Orthorhombic CrFeB2 from first principles

This crystal was modelled from MoNiB2 (Pnma) by replacing Ni by Fe, then replacing Mo by Cr.

Structure relaxed by r2SCAN in the program VASP. Relaxed separately: PBEsol (VASP) and the machine-learned potential PET-OMat-S.

Computing times, on virtual CPUs of a shared Intel Xeon server
Method | k-points | One run
r2SCAN (VASP) | 6×10×4 | 5.9 min on 12 CPUs
PBEsol (VASP) | 6×10×4 | 3.8 min on 8 CPUs
PET-OMat-S | n/a | under 1 s on 1 CPU
One run is the wall time to compute the 16-atom cell from scratch, at fixed geometry with those k-points, plus any analysis of its bands, orbitals and charges, which differs between methods.

r2SCAN tends to overstate a metal's moments. Bulk CrFeB2 was computed with parallel spins. At its relaxed geometry under PBEsol, the lower of two antiparallel starts ends within 15 meV per magnetic atom, so the true order is left open. That test may not hold for r2SCAN, which finds much larger moments.

The crystal is orthorhombic (Cmcm). Its 16-atom cell in POSCAR format:
CrFeB2
1.0
4.7769 0 0
0 2.943 0
0 0 9.5628
B Fe Cr
8 4 4
Direct
0.4341 0.25 0.1589
0.5659 0.75 0.8411
0.0659 0.75 0.6589
0.9341 0.25 0.3411
0.5659 0.25 0.3411
0.4341 0.75 0.6589
0.9341 0.75 0.8411
0.0659 0.25 0.1589
0.75 0.25 0.9776
0.25 0.75 0.0224
0.75 0.75 0.4776
0.25 0.25 0.5224
0.75 0.25 0.7013
0.25 0.75 0.2987
0.75 0.75 0.2013
0.25 0.25 0.7987

Method | Formation energy (eV/atom) | Spin moment per atom (μB) | Volume per atom (Å³) | Bulk modulus (GPa)
r2SCAN | −0.263 | 0.64 | 8.40 | n/a
PBEsol | −0.426 | 0.40 | 8.08 | n/a
PET-OMat-S | −0.374 | n/a | 8.31 | 239

It has no band gap in r2SCAN, and the states at the Fermi level are mainly Cr d and Fe d.

At 0 K, PET-OMat-S finds no imaginary vibration in a supercell of 64 atoms.